Crystal record: Tl2Ag2SnS4 (Ibam)

Tl2Ag2SnS4 was built from Tl2Cu2SnS4 (Ibam) by replacing Cu by Ag.

VASP relaxed the cell in PBEsol, with PBE PAW potentials (S, Ag, Sn_d, Tl_d), a 520 eV cutoff, Gaussian smearing of 0.02 eV. A copy was also relaxed with the machine-learned potential MACE-MPA-0.

Computing times, on virtual CPUs of a shared server
Method | k-points | One run
PBEsol (VASP) | 4×4×4 | 2.9 min on 12 CPUs
MACE-MPA-0 | n/a | under 1 s on 1 CPU
One run is the wall time to compute the 18-atom cell from scratch, at fixed geometry with those k-points, plus any analysis of its bands, orbitals and charges, which differs between methods.

Spin-orbit coupling is left out of the properties listed below, though the crystal holds Tl. The formation energy's elemental references include the S8 molecule.

The crystal is orthorhombic (Ibam). Its primitive cell in fractional coordinates:
a, b, c = 9.238, 9.238, 9.238 Å; α, β, γ = 144.63°, 102.86°, 87.82°
S 0.4869 0.6504 0.402
S 0.0131 0.4151 0.1634
S 0.2517 0.8496 0.8366
S 0.2483 0.0849 0.598
S 0.7483 0.1504 0.1634
S 0.9869 0.5849 0.8366
S 0.5131 0.3496 0.598
S 0.7517 0.9151 0.402
Ag 0.9604 0.75 0.2104
Ag 0.4604 0.25 0.2104
Ag 0.0396 0.25 0.7896
Ag 0.5396 0.75 0.7896
Sn 0.75 0.25 0.5
Sn 0.25 0.75 0.5
Tl 0.3817 0.7359 0.1176
Tl 0.1183 0.2359 0.3543
Tl 0.6183 0.2641 0.8824
Tl 0.8817 0.7641 0.6457

Method | Band gap (eV) | Formation energy (eV/atom) | Volume per atom (Å³) | Bulk modulus (GPa)
PBEsol | 0.97 | −0.281 | 23.90 | n/a
MACE-MPA-0 | n/a | −0.310 | 26.22 | 27

In PBEsol the gap is indirect; the conduction edge is mainly Sn s, Tl p and S p. Local-orbital PBE in the program CP2K disagrees on the band gap, giving 1.27 eV.

At 0 K, MACE-MPA-0 finds a vibration that is very soft or unstable.